Relaxed structures: Mg3CdZn2O6

Hydrostatic pressure was applied to Mg3CdZn2O6. The atoms and the lattice relaxed at each pressure.

Mg3CdZn2O6 (P3m1), at 2.5 GPa, relaxed in PBEsol:
{"group": "P3m1", "cell": {"a": 3.028, "c": 14.96}, "sites": [["Cd", "1b", "1/3", "2/3", 0.3325], ["Mg", "1b", "1/3", "2/3", 0.8334], ["Mg", "1c", "2/3", "1/3", 0.1549], ["Mg", "1c", "2/3", "1/3", 0.6728], ["O", "1a", 0, 0, 0.2318], ["O", "1a", 0, 0, 0.7531], ["O", "1b", "1/3", "2/3", 0.0762], ["O", "1b", "1/3", "2/3", 0.5946], ["O", "1c", "2/3", "1/3", 0.4328], ["O", "1c", "2/3", "1/3", 0.9118], ["Zn", "1a", 0, 0, 0.5121], ["Zn", "1a", 0, 0, 0.9941]]}

Mg3CdZn2O6 (P3m1), at 5 GPa, relaxed in PBEsol:
{"group": "P3m1", "cell": {"a": 3.013, "c": 14.895}, "sites": [["Cd", "1b", "1/3", "2/3", 0.3324], ["Mg", "1b", "1/3", "2/3", 0.8334], ["Mg", "1c", "2/3", "1/3", 0.1548], ["Mg", "1c", "2/3", "1/3", 0.673], ["O", "1a", 0, 0, 0.2315], ["O", "1a", 0, 0, 0.7532], ["O", "1b", "1/3", "2/3", 0.0762], ["O", "1b", "1/3", "2/3", 0.5948], ["O", "1c", "2/3", "1/3", 0.4329], ["O", "1c", "2/3", "1/3", 0.9116], ["Zn", "1a", 0, 0, 0.5123], ["Zn", "1a", 0, 0, 0.994]]}

Mg3CdZn2O6 (P3m1), at 7.5 GPa, relaxed in PBEsol:
{"group": "P3m1", "cell": {"a": 3.0, "c": 14.833}, "sites": [["Cd", "1b", "1/3", "2/3", 0.3324], ["Mg", "1b", "1/3", "2/3", 0.8334], ["Mg", "1c", "2/3", "1/3", 0.1547], ["Mg", "1c", "2/3", "1/3", 0.6731], ["O", "1a", 0, 0, 0.2313], ["O", "1a", 0, 0, 0.7532], ["O", "1b", "1/3", "2/3", 0.0762], ["O", "1b", "1/3", "2/3", 0.595], ["O", "1c", "2/3", "1/3", 0.433], ["O", "1c", "2/3", "1/3", 0.9115], ["Zn", "1a", 0, 0, 0.5124], ["Zn", "1a", 0, 0, 0.9939]]}
